Relaxed structures: Rb2RhF6

Films of Rb2RhF6 with (11-20) faces were cut to different thicknesses. Each has the bulk's composition, and bare surfaces. The in-plane lattice was held at the bulk's, and all atoms relaxed.

Rb2RhF6 (P-3m1), spin-polarized, relaxed in r2SCAN:
{"group": "P-3m1", "cell": {"a": 5.914, "c": 4.78}, "sites": [["F", "6i", 0.1562, 0.3124, 0.2229], ["Rb", "2d", "1/3", "2/3", 0.7107], ["Rh", "1a", 0, 0, 0]]}

Rb2RhF6 (P-3m1), spin-polarized, relaxed in PBEsol:
{"group": "P-3m1", "cell": {"a": 5.894, "c": 4.818}, "sites": [["F", "6i", 0.1566, 0.3131, 0.2206], ["Rb", "2d", "1/3", "2/3", 0.713], ["Rh", "1a", 0, 0, 0]]}

The (11-20) surface of Rb2RhF6 (P-3m1), 5.9 Å film, spin-polarized, relaxed in r2SCAN:
18
Lattice="4.7801 0 0 0 10.2421 0 0 0 18.7155" pbc="T T F"
F 1.13 4.399 6.765
F 3.65 5.844 6.765
Rb 1.451 1.935 7.929
Rb 3.33 8.307 7.929
F 3.825 3.407 8.075
Rh 0 5.121 8.067
F 0.955 6.835 8.075
F 3.693 0.717 9.208
F 1.087 9.525 9.208
F 1.087 4.404 9.508
F 3.693 5.838 9.508
Rh 0 0 10.649
F 0.955 1.714 10.64
F 3.825 8.528 10.64
Rb 3.33 3.186 10.786
Rb 1.451 7.056 10.786
F 3.65 0.722 11.95
F 1.13 9.52 11.95

The (11-20) surface of Rb2RhF6 (P-3m1), 5.9 Å film, spin-polarized, relaxed in PBEsol:
18
Lattice="4.8181 0 0 0 10.2093 0 0 0 18.7155" pbc="T T F"
F 1.121 4.384 6.785
F 3.697 5.825 6.785
Rb 1.467 1.956 7.925
Rb 3.351 8.254 7.925
F 3.864 3.413 8.115
Rh 0 5.105 8.11
F 0.954 6.796 8.115
F 3.72 0.717 9.17
F 1.098 9.492 9.17
F 1.098 4.388 9.546
F 3.72 5.821 9.546
Rh 0 0 10.606
F 0.954 1.692 10.601
F 3.864 8.518 10.601
Rb 3.351 3.149 10.791
Rb 1.467 7.06 10.791
F 3.697 0.72 11.93
F 1.121 9.489 11.93

The (11-20) surface of Rb2RhF6 (P-3m1), 8.8 Å film, spin-polarized, relaxed in r2SCAN:
27
Lattice="4.7801 0 0 0 10.2421 0 0 0 21.6627" pbc="T T F"
F 1.119 4.357 6.62
F 3.661 5.885 6.62
F 3.815 3.418 7.943
Rh 0 5.121 7.903
F 0.965 6.824 7.943
Rb 1.469 1.93 8.029
Rb 3.312 8.312 8.029
F 1.084 4.373 9.316
F 3.696 5.869 9.316
F 3.717 0.771 9.4
F 1.063 9.471 9.4
Rh 0 0 10.831
F 1.049 1.617 10.831
Rb 3.445 3.43 10.831
Rb 1.335 6.812 10.831
F 3.731 8.625 10.831
F 3.717 0.771 12.263
F 1.084 4.373 12.346
F 3.696 5.869 12.346
F 1.063 9.471 12.263
Rb 1.469 1.93 13.633
Rb 3.312 8.312 13.633
F 3.815 3.418 13.72
F 0.965 6.824 13.72
Rh 0 5.121 13.76
F 1.119 4.357 15.043
F 3.661 5.885 15.043

The (11-20) surface of Rb2RhF6 (P-3m1), 8.8 Å film, spin-polarized, relaxed in PBEsol:
27
Lattice="4.8181 0 0 0 10.2093 0 0 0 21.6627" pbc="T T F"
F 1.112 4.335 6.621
F 3.706 5.874 6.621
Rh 0 5.105 7.913
F 3.848 3.426 7.955
F 0.97 6.783 7.955
Rb 1.479 1.932 8.069
Rb 3.339 8.277 8.069
F 1.093 4.359 9.32
F 3.725 5.85 9.32
F 3.762 0.77 9.393
F 1.057 9.439 9.393
Rh 0 0 10.831
F 1.046 1.628 10.831
Rb 3.503 3.412 10.831
Rb 1.315 6.797 10.831
F 3.772 8.581 10.831
F 3.762 0.77 12.27
F 1.093 4.359 12.343
F 3.725 5.85 12.343
F 1.057 9.439 12.27
Rb 1.479 1.932 13.594
Rb 3.339 8.277 13.594
F 3.848 3.426 13.708
Rh 0 5.105 13.749
F 0.97 6.783 13.708
F 1.112 4.335 15.042
F 3.706 5.874 15.042

The (11-20) surface of Rb2RhF6 (P-3m1), 11.8 Å film, spin-polarized, relaxed in r2SCAN:
36
Lattice="4.7801 0 0 0 10.2421 0 0 0 24.6098" pbc="T T F"
F 1.119 4.372 6.66
F 3.661 5.87 6.66
Rb 1.48 1.949 7.987
F 3.817 3.42 7.993
Rh 0 5.121 7.955
F 0.963 6.822 7.993
Rb 3.3 8.293 7.987
F 3.713 0.771 9.304
F 1.067 9.471 9.304
F 1.087 4.379 9.367
F 3.693 5.863 9.367
Rh 0 0 10.721
F 1.047 1.618 10.741
F 3.733 8.624 10.741
Rb 3.425 3.434 10.905
Rb 1.355 6.808 10.905
F 3.707 0.784 12.116
F 1.074 9.458 12.116
F 1.074 4.337 12.494
F 3.707 5.905 12.494
Rb 1.355 1.687 13.705
Rb 3.425 8.555 13.705
F 3.733 3.503 13.869
Rh 0 5.121 13.889
F 1.047 6.739 13.869
F 3.693 0.742 15.243
F 1.087 9.5 15.243
F 1.067 4.35 15.306
F 3.713 5.892 15.306
F 0.963 1.701 16.617
Rb 3.3 3.172 16.623
Rb 1.48 7.07 16.623
F 3.817 8.541 16.617
Rh 0 0 16.655
F 3.661 0.749 17.949
F 1.119 9.493 17.949

The (11-20) surface of Rb2RhF6 (P-3m1), 11.8 Å film, spin-polarized, relaxed in PBEsol:
36
Lattice="4.8181 0 0 0 10.2093 0 0 0 24.6098" pbc="T T F"
F 1.111 4.353 6.674
F 3.707 5.857 6.674
Rb 1.5 1.955 8.025
F 3.851 3.434 8.02
Rh 0 5.105 7.981
F 0.967 6.775 8.02
Rb 3.318 8.255 8.025
F 3.755 0.766 9.274
F 1.063 9.443 9.274
F 1.098 4.366 9.383
F 3.72 5.843 9.383
Rh 0 0 10.699
F 1.039 1.627 10.727
F 3.779 8.582 10.727
Rb 3.479 3.429 10.946
Rb 1.34 6.781 10.946
F 3.748 0.783 12.099
F 1.07 9.426 12.099
F 1.07 4.321 12.511
F 3.748 5.888 12.511
Rb 1.34 1.676 13.664
Rb 3.479 8.533 13.664
F 3.779 3.478 13.883
Rh 0 5.105 13.911
F 1.039 6.731 13.883
F 3.72 0.739 15.227
F 1.098 9.471 15.227
F 1.063 4.338 15.335
F 3.755 5.871 15.335
Rh 0 0 16.629
F 0.967 1.671 16.59
Rb 3.318 3.15 16.585
Rb 1.5 7.059 16.585
F 3.851 8.538 16.59
F 3.707 0.752 17.936
F 1.111 9.457 17.936
